Relaxed structures: V2W6CN7

The amount of S in V2W6CN7 was varied, by putting it in place of one N atom (site 3 of 7) in cells of 48 and 16 atoms. In each cell the atoms and the lattice relaxed.

V2W6CN7 (P3m1), relaxed in PBEsol:
{"group": "P3m1", "cell": {"a": 2.831, "c": 22.342}, "sites": [["C", "1a", 0, 0, 0.1192], ["N", "1a", 0, 0, 0.2461], ["N", "1a", 0, 0, 0.3753], ["N", "1a", 0, 0, 0.5074], ["N", "1a", 0, 0, 0.6331], ["N", "1a", 0, 0, 0.7512], ["N", "1a", 0, 0, 0.875], ["N", "1a", 0, 0, 0.993], ["V", "1b", "1/3", "2/3", 0.6914], ["V", "1b", "1/3", "2/3", 0.9343], ["W", "1b", "1/3", "2/3", 0.056], ["W", "1b", "1/3", "2/3", 0.1826], ["W", "1b", "1/3", "2/3", 0.3115], ["W", "1b", "1/3", "2/3", 0.4408], ["W", "1b", "1/3", "2/3", 0.5701], ["W", "1b", "1/3", "2/3", 0.813]]}

V2W6CN7 (P3m1), relaxed in HSE06:
{"group": "P3m1", "cell": {"a": 2.831, "c": 22.292}, "sites": [["C", "1a", 0, 0, 0.1189], ["N", "1a", 0, 0, 0.2457], ["N", "1a", 0, 0, 0.3745], ["N", "1a", 0, 0, 0.5085], ["N", "1a", 0, 0, 0.6335], ["N", "1a", 0, 0, 0.7516], ["N", "1a", 0, 0, 0.8748], ["N", "1a", 0, 0, 0.9929], ["V", "1b", "1/3", "2/3", 0.6916], ["V", "1b", "1/3", "2/3", 0.9342], ["W", "1b", "1/3", "2/3", 0.0558], ["W", "1b", "1/3", "2/3", 0.1824], ["W", "1b", "1/3", "2/3", 0.3113], ["W", "1b", "1/3", "2/3", 0.4408], ["W", "1b", "1/3", "2/3", 0.5705], ["W", "1b", "1/3", "2/3", 0.813]]}

S substituting for N (site 3 of 7) in V2W6CN7 (P3m1), 4.76% S, relaxed in r2SCAN:
{"group": "P31m", "cell": {"a": 4.952, "c": 22.66}, "sites": [["C", "1a", 0, 0, 0.8835], ["C", "2b", "1/3", "2/3", 0.8838], ["N", "1a", 0, 0, 0.0076], ["N", "1a", 0, 0, 0.1253], ["N", "1a", 0, 0, 0.2468], ["N", "1a", 0, 0, 0.3636], ["N", "1a", 0, 0, 0.4833], ["N", "1a", 0, 0, 0.758], ["N", "2b", "1/3", "2/3", 0.0078], ["N", "2b", "1/3", "2/3", 0.1253], ["N", "2b", "1/3", "2/3", 0.2469], ["N", "2b", "1/3", "2/3", 0.3643], ["N", "2b", "1/3", "2/3", 0.4866], ["N", "2b", "1/3", "2/3", 0.6296], ["N", "2b", "1/3", "2/3", 0.7602], ["S", "1a", 0, 0, 0.622], ["V", "3c", 0, 0.3337, 0.0662], ["V", "3c", 0, 0.3341, 0.306], ["W", "3c", 0, 0.3295, 0.4259], ["W", "3c", 0, 0.3318, 0.8212], ["W", "3c", 0, 0.3333, 0.9458], ["W", "3c", 0, 0.3333, 0.1861], ["W", "3c", 0, 0.3548, 0.6939], ["W", "3c", 0, 0.3731, 0.5552]]}

S substituting for N (site 3 of 7) in V2W6CN7 (P3m1), 4.76% S, relaxed in PBEsol:
{"group": "P31m", "cell": {"a": 4.928, "c": 22.549}, "sites": [["C", "1a", 0, 0, 0.8834], ["C", "2b", "1/3", "2/3", 0.8837], ["N", "1a", 0, 0, 0.008], ["N", "1a", 0, 0, 0.125], ["N", "1a", 0, 0, 0.2472], ["N", "1a", 0, 0, 0.3635], ["N", "1a", 0, 0, 0.484], ["N", "1a", 0, 0, 0.7575], ["N", "2b", "1/3", "2/3", 0.0082], ["N", "2b", "1/3", "2/3", 0.1251], ["N", "2b", "1/3", "2/3", 0.2473], ["N", "2b", "1/3", "2/3", 0.3641], ["N", "2b", "1/3", "2/3", 0.487], ["N", "2b", "1/3", "2/3", 0.6294], ["N", "2b", "1/3", "2/3", 0.7597], ["S", "1a", 0, 0, 0.6217], ["V", "3c", 0, 0.3336, 0.0664], ["V", "3c", 0, 0.3342, 0.3062], ["W", "3c", 0, 0.3302, 0.4261], ["W", "3c", 0, 0.3324, 0.8208], ["W", "3c", 0, 0.3332, 0.9459], ["W", "3c", 0, 0.3332, 0.1862], ["W", "3c", 0, 0.3504, 0.6936], ["W", "3c", 0, 0.3692, 0.555]]}

S substituting for N (site 3 of 7) in V2W6CN7 (P3m1), 4.76% S, relaxed in HSE06:
{"group": "P31m", "cell": {"a": 4.928, "c": 22.523}, "sites": [["C", "1a", 0, 0, 0.8841], ["C", "2b", "1/3", "2/3", 0.8844], ["N", "1a", 0, 0, 0.0082], ["N", "1a", 0, 0, 0.1254], ["N", "1a", 0, 0, 0.247], ["N", "1a", 0, 0, 0.363], ["N", "1a", 0, 0, 0.4831], ["N", "1a", 0, 0, 0.7591], ["N", "2b", "1/3", "2/3", 0.0084], ["N", "2b", "1/3", "2/3", 0.1253], ["N", "2b", "1/3", "2/3", 0.2471], ["N", "2b", "1/3", "2/3", 0.3636], ["N", "2b", "1/3", "2/3", 0.4858], ["N", "2b", "1/3", "2/3", 0.6279], ["N", "2b", "1/3", "2/3", 0.7609], ["S", "1a", 0, 0, 0.6225], ["V", "3c", 0, 0.3337, 0.3058], ["V", "3c", 0, 0.3339, 0.0665], ["W", "3c", 0, 0.3293, 0.4255], ["W", "3c", 0, 0.3311, 0.8214], ["W", "3c", 0, 0.3334, 0.1862], ["W", "3c", 0, 0.3334, 0.9464], ["W", "3c", 0, 0.3622, 0.6938], ["W", "3c", 0, 0.3737, 0.5548]]}

S substituting for N (site 3 of 7) in V2W6CN7 (P3m1), 14.3% S, relaxed in r2SCAN:
16
Lattice="2.8628 0 0 -1.4314 2.4792 0 0 0 23.2495" pbc="T T T"
W 0 1.653 1.143
C 0 0 2.549
W 0 1.653 3.967
N 0 0 5.357
W 0 1.653 6.842
S 0 0 8.737
W 0 1.653 10.659
N 0 0 12.161
W 0 1.653 13.525
N 0 0 14.92
V 0 1.653 16.238
N 0 0 17.578
W 0 1.653 18.955
N 0 0 20.33
V 0 1.653 21.667
N 0 0 22.992

S substituting for N (site 3 of 7) in V2W6CN7 (P3m1), 14.3% S, relaxed in PBEsol:
16
Lattice="2.8475 0 0 -1.4237 2.466 0 0 0 23.1561" pbc="T T T"
W 0 1.644 1.135
C 0 0 2.541
W 0 1.644 3.955
N 0 0 5.346
W 0 1.644 6.811
S 0 0 8.704
W 0 1.644 10.623
N 0 0 12.101
W 0 1.644 13.47
N 0 0 14.865
V 0 1.644 16.172
N 0 0 17.499
W 0 1.644 18.878
N 0 0 20.257
V 0 1.644 21.578
N 0 0 22.892

S substituting for N (site 3 of 7) in V2W6CN7 (P3m1), 14.3% S, relaxed in HSE06:
16
Lattice="2.8491 0 0 -1.4246 2.4674 0 0 0 23.0912" pbc="T T T"
W 0 1.645 1.129
C 0 0 2.528
W 0 1.645 3.942
N 0 0 5.321
W 0 1.645 6.797
S 0 0 8.681
W 0 1.645 10.592
N 0 0 12.08
W 0 1.645 13.436
N 0 0 14.827
V 0 1.645 16.127
N 0 0 17.455
W 0 1.645 18.825
N 0 0 20.193
V 0 1.645 21.515
N 0 0 22.828
